Relaxed structures: Te

Hydrostatic pressure was applied to Te. The atoms and the lattice relaxed at each pressure.

Te (P3121), relaxed in PBE+rVV10L (VASP):
{"group": "P3_121", "cell": {"a": 4.397, "c": 5.991}, "sites": [["Te", "3a", 0, 0.2792, "2/3"]]}

Te (P3121), at 1.5 GPa, relaxed in PBE+rVV10L (VASP):
{"group": "P3_121", "cell": {"a": 4.297, "c": 5.993}, "sites": [["Te", "3a", 0, 0.2872, "2/3"]]}

Te (P3121), at 1.5 GPa, relaxed in r2SCAN+rVV10 (VASP):
{"group": "P3_121", "cell": {"a": 4.34, "c": 5.969}, "sites": [["Te", "3a", 0, 0.2757, "2/3"]]}

Te (P3121), at 3 GPa, relaxed in PBE+D3(BJ) (Quantum ESPRESSO):
{"group": "P3_121", "cell": {"a": 4.162, "c": 5.948}, "sites": [["Te", "3a", 0, 0.3008, "2/3"]]}

Te (P3121), at 3 GPa, relaxed in PBE+rVV10L (VASP):
{"group": "P3_121", "cell": {"a": 4.223, "c": 5.992}, "sites": [["Te", "3a", 0, 0.2928, "2/3"]]}

Te (P3121), at 3 GPa, relaxed in r2SCAN+rVV10 (VASP):
{"group": "P3_121", "cell": {"a": 4.255, "c": 5.971}, "sites": [["Te", "3a", 0, 0.2825, "2/3"]]}

Te (P3121), at 4.5 GPa, relaxed in PBE+D3(BJ) (Quantum ESPRESSO):
{"group": "P3_121", "cell": {"a": 4.111, "c": 5.944}, "sites": [["Te", "3a", 0, 0.3045, "2/3"]]}

Te (P3121), at 4.5 GPa, relaxed in PBE+rVV10L (VASP):
{"group": "P3_121", "cell": {"a": 4.163, "c": 5.99}, "sites": [["Te", "3a", 0, 0.2971, "2/3"]]}

Te (P3121), at 4.5 GPa, relaxed in r2SCAN+rVV10 (VASP):
{"group": "P3_121", "cell": {"a": 4.19, "c": 5.969}, "sites": [["Te", "3a", 0, 0.2876, "2/3"]]}
